Computed properties of KLiH2S2 (P-4m2)

This crystal was modelled from NaLiH2O2 (P-4m2; itself made from LiOH by substitution) by replacing Na by K, then replacing O by S.

Structure relaxed by PBEsol in the program Quantum ESPRESSO. Also run on that structure: the hybrid PBE0@PBE (GPAW). Relaxed separately: r2SCAN (VASP) and RPBE+D3 (VASP).

Computing times, on virtual CPUs of a shared server
Method | k-points | One run
PBEsol (Quantum ESPRESSO) | 5×5×7 | 75 s on 1 CPU
RPBE+D3 (VASP) | 5×5×7 | not given
r2SCAN (VASP) | 5×5×7 | not given
PBE0@PBE (GPAW) | 3×3×4 | not given
One run is the wall time to compute the 6-atom cell from scratch, at fixed geometry with those k-points, plus any analysis of its bands, orbitals and charges, which differs between methods.

A machine-learned potential finds that this structure, once disturbed, distorts and gains at least 119 meV per atom. The PBE0@PBE k-mesh misses a band edge, which was reached by a step of 0.10 eV along the PBEsol bands. The formation energy's elemental references include the S8 molecule.

The crystal is tetragonal (P-4m2). Its primitive cell in POSCAR format:
KLiH2S2
1.0
5.5185 0 0
0 5.5185 0
0 0 3.7938
H Li S K
2 1 2 1
Direct
0 0.5 0.6228
0.5 0 0.3772
0 0 0
0 0.5 0.264
0.5 0 0.736
0.5 0.5 0

Property | PBEsol | PBE0@PBE | r2SCAN | RPBE+D3
Band gap (eV) | 2.97 | 4.87 | 3.63 | 3.12
Formation energy (eV/atom) | −0.650 | n/a | n/a | −0.697
Volume per atom (Å³) | 19.26 | n/a | 20.57 | 20.51
Harmonic-mean electron mass (m_e) | 0.475 | n/a | 0.497 | 0.488
Highest TO phonon at Γ (cm⁻¹) | 2525 | n/a | n/a | n/a

In PBEsol the gap is nearly direct; the valence edge is mainly S p. The machine-learned potential MACE-MPA-0 has no result, as it relaxes the crystal to another structure.

At 0 K, PBEsol finds it unstable, with imaginary vibration at the zone centre (down to 214i cm⁻¹).